Relaxed structures: UBiTe

One point defect at a time was put into UBiTe: Te vacancy; Bi vacancy; Bi-on-U antisite. The perfect cell has 24 atoms. In each cell the atoms and the lattice relaxed.

A neutral Te vacancy in UBiTe (P4/nmm), 24-atom cell, spin-polarized, relaxed in PBEsol:
{"group": "I4mm", "cell": {"a": 8.72, "c": 17.694}, "sites": [["Bi", "8d", 0, 0.2484, 0.4976], ["Bi", "8d", 0, 0.2502, 0.0013], ["Te", "2a", 0, 0, 0.8178], ["Te", "4b", 0, 0.5, 0.3194], ["Te", "8c", 0.2481, 0.2481, 0.1819], ["U", "2a", 0, 0, 0.1427], ["U", "2a", 0, 0, 0.6421], ["U", "4b", 0, 0.5, 0.1433], ["U", "8c", 0.2447, 0.2447, 0.8576]]}

A neutral Bi vacancy in UBiTe (P4/nmm), 24-atom cell, spin-polarized, relaxed in PBEsol:
{"group": "I-4m2", "cell": {"a": 8.562, "c": 17.831}, "sites": [["Bi", "2b", 0, 0, 0.5], ["Bi", "4f", 0, 0.5, 0.0003], ["Bi", "8g", 0.2285, 0.2285, 0], ["Te", "8i", 0, 0.2466, 0.1813], ["Te", "8i", 0, 0.2476, 0.6803], ["U", "8i", 0, 0.2511, 0.3585], ["U", "8i", 0, 0.2548, 0.8553]]}

A neutral Bi-on-U antisite in UBiTe (P4/nmm), 24-atom cell, spin-polarized, relaxed in PBEsol:
{"group": "I4mm", "cell": {"a": 8.75, "c": 17.917}, "sites": [["Bi", "2a", 0, 0, 0.13], ["Bi", "8d", 0, 0.2484, 0.5001], ["Bi", "8d", 0, 0.2558, 0.9981], ["Te", "2a", 0, 0, 0.3176], ["Te", "2a", 0, 0, 0.8196], ["Te", "4b", 0, 0.5, 0.3191], ["Te", "8c", 0.2452, 0.2452, 0.6848], ["U", "2a", 0, 0, 0.6437], ["U", "4b", 0, 0.5, 0.1427], ["U", "8c", 0.2499, 0.2499, 0.3584]]}
